Crystal record: In5Ga3Se8 (C2)

This crystal was built from In5Ga3Te8 (C2; itself made from InTe by substitution) by replacing Te by Se.

VASP relaxed the cell in PBEsol, with PBE PAW potentials (Ga_d, Se, In_d), a 450 eV cutoff, Gaussian smearing of 0.02 eV. That geometry also served for the hybrid HSE06@PBE (GPAW) and SCAN (GPAW).

Computing times, on virtual CPUs of a shared server
Method | k-points | One run
PBEsol (VASP) | 4×4×2 | not given
SCAN (GPAW) | 4×4×2 | 15 min on 8 CPUs
HSE06@PBE (GPAW) | 2×2×1 | 81 s on 4 CPUs
One run is the wall time to compute the 16-atom cell from scratch, at fixed geometry with those k-points, plus any analysis of its bands, orbitals and charges, which differs between methods.

In PBEsol, the conduction edge lies off the points of symmetry and was only roughly located, which at times puts the electron mass 10% or more off. In PBEsol, the valence edge lies off the points of symmetry and was only roughly located, which at times puts the hole mass 10% or more off.

data_In5Ga3Se8
_symmetry_space_group_name_H-M 'C2'
_symmetry_Int_Tables_number 5
_cell_length_a 11.013
_cell_length_b 6.643
_cell_length_c 11.118
_cell_angle_alpha 90
_cell_angle_beta 90.26
_cell_angle_gamma 90
loop_
_atom_site_label
_atom_site_fract_x
_atom_site_fract_y
_atom_site_fract_z
Ga1 0.2481 0.3811 0.2501
Ga2 0 0.5341 0
In1 0.2492 0.9418 0.2479
In2 0 0.033 0
In3 0 0.5246 0.5
In4 0 0.0251 0.5
Se1 0.0063 0.7649 0.1719
Se2 0.3271 0.8035 0.0028
Se3 0.0066 0.2753 0.6818
Se4 0.3176 0.275 0.5079

Property | PBEsol | HSE06@PBE | SCAN
Band gap (eV) | 0.37 | 0.79 | 0.67
Formation energy (eV/atom) | −0.403 | n/a | n/a
Volume per atom (Å³) | 25.42 | n/a | n/a
Harmonic-mean electron mass (m_e) | 0.291 | n/a | 0.322
Harmonic-mean hole mass (m_e) | 0.26 | n/a | 0.29

In PBEsol the gap is indirect; the valence edge is mainly Se p and In s. The machine-learned potential SevenNet-l3i5 has no result, as it relaxes the crystal to another structure.